Relaxed structures: Nb3Ir

One point defect at a time was put into Nb3Ir: Ir-on-Nb antisite; Ir vacancy; C interstitial. The perfect cell has 32 atoms. Its lattice was held, and the atoms relaxed.

A neutral Ir-on-Nb antisite in Nb3Ir (Pm-3n), 32-atom cell, relaxed in r2SCAN (VASP):
{"group": "I-4m2", "cell": {"a": 10.297, "c": 10.297}, "sites": [["Ir", "2d", 0, 0.5, 0.75], ["Ir", "8i", 0, 0.2474, 0.879], ["Ir", "8i", 0, 0.2513, 0.3767], ["Nb", "2a", 0, 0, 0], ["Nb", "2b", 0, 0, 0.5], ["Nb", "2c", 0, 0.5, 0.25], ["Nb", "4e", 0, 0, 0.2507], ["Nb", "4f", 0, 0.5, 0.5027], ["Nb", "16j", 0.1251, 0.2535, 0.6265], ["Nb", "16j", 0.1256, 0.251, 0.1267]]}

A neutral Ir-on-Nb antisite in Nb3Ir (Pm-3n), 32-atom cell, relaxed in PBEsol (VASP):
{"group": "I-4m2", "cell": {"a": 10.217, "c": 10.217}, "sites": [["Ir", "2d", 0, 0.5, 0.75], ["Ir", "8i", 0, 0.2475, 0.8787], ["Ir", "8i", 0, 0.2511, 0.3765], ["Nb", "2a", 0, 0, 0], ["Nb", "2b", 0, 0, 0.5], ["Nb", "2c", 0, 0.5, 0.25], ["Nb", "4e", 0, 0, 0.2506], ["Nb", "4f", 0, 0.5, 0.5024], ["Nb", "16j", 0.1251, 0.2536, 0.6264], ["Nb", "16j", 0.1254, 0.2509, 0.1267]]}

A neutral Ir vacancy in Nb3Ir (Pm-3n), 32-atom cell, relaxed in r2SCAN (VASP):
{"group": "Im-3", "cell": {"a": 10.297}, "sites": [["Ir", "6b", 0, 0, 0.5], ["Ir", "8c", 0.25, 0.25, 0.25], ["Nb", "24g", 0, 0.2513, 0.1257], ["Nb", "24g", 0, 0.2515, 0.375]]}

A neutral Ir vacancy in Nb3Ir (Pm-3n), 32-atom cell, relaxed in PBEsol (VASP):
{"group": "Im-3", "cell": {"a": 10.217}, "sites": [["Ir", "6b", 0, 0, 0.5], ["Ir", "8c", 0.25, 0.25, 0.25], ["Nb", "24g", 0, 0.2508, 0.1257], ["Nb", "24g", 0, 0.2515, 0.3749]]}

A neutral C interstitial in Nb3Ir (Pm-3n), 32-atom cell, relaxed in r2SCAN (VASP):
33
Lattice="5.1483 5.1483 5.1483 -5.1483 5.1483 -5.1483 -5.1483 -5.1483 5.1483" pbc="T T T"
Ir -5.129 5.119 -5.105
Nb -3.822 5.194 -2.581
Ir -7.713 2.57 -2.529
Ir -2.516 7.718 -2.506
Nb -5.111 2.596 -1.253
Ir -5.145 0.024 0.021
Nb -7.696 1.388 0.011
Nb -2.533 3.867 0.017
Ir -4.993 5.236 0.009
Nb -2.494 6.441 0.037
Nb -2.606 1.272 0.074
Nb 0.051 2.602 1.225
Nb -5.038 2.54 1.341
Nb -0.002 7.724 1.321
Ir 2.497 7.753 2.525
Nb -6.414 0.004 2.557
Nb -1.231 0.056 2.609
Ir -2.5 2.592 2.589
Nb -3.827 5.138 2.598
Nb -1.248 5.16 2.602
Nb 1.331 5.163 2.623
Nb -3.822 -0.073 2.686
Nb -5.409 -2.756 3.751
Nb 0.072 2.617 3.829
Nb -5.1 2.549 3.895
C -3.822 -1.717 4.331
Nb -2.568 3.933 5.144
Ir -5.08 -0.007 5.191
Nb -2.515 1.402 5.183
Nb 2.604 3.866 5.212
Nb -2.235 -1.138 5.369
Nb 0.019 2.579 6.359
Nb -1.248 -0.03 7.791

A neutral C interstitial in Nb3Ir (Pm-3n), 32-atom cell, relaxed in PBEsol (VASP):
33
Lattice="5.1086 5.1086 5.1086 -5.1086 5.1086 -5.1086 -5.1086 -5.1086 5.1086" pbc="T T T"
Ir -5.086 5.073 -5.061
Nb -3.793 5.152 -2.559
Ir -2.499 7.654 -2.481
Nb -5.075 2.577 -1.243
Ir -5.104 0.025 0.02
Nb -7.65 1.381 0.01
Nb -2.51 3.836 0.016
Ir -4.95 5.199 0.007
Nb -2.469 6.392 0.042
Nb -2.586 1.263 0.073
Nb 0.064 2.583 1.212
Nb -4.999 2.52 1.33
Nb -0.008 7.66 1.31
Nb -6.364 0.008 2.537
Ir 2.473 7.694 2.502
Ir -2.556 -2.549 2.61
Nb -1.222 0.056 2.585
Ir -2.481 2.573 2.568
Nb -3.796 5.099 2.58
Nb -1.238 5.123 2.578
Nb 1.319 5.122 2.603
Nb -3.793 -0.069 2.662
Nb -5.381 -2.746 3.721
Nb 0.067 2.598 3.798
Nb -5.06 2.531 3.865
C -3.793 -1.705 4.298
Ir -5.03 -0.017 5.142
Nb -2.498 1.389 5.139
Nb -2.544 3.903 5.103
Nb 2.583 3.836 5.17
Nb -2.205 -1.128 5.339
Nb 0.021 2.563 6.312
Nb -1.238 -0.028 7.73
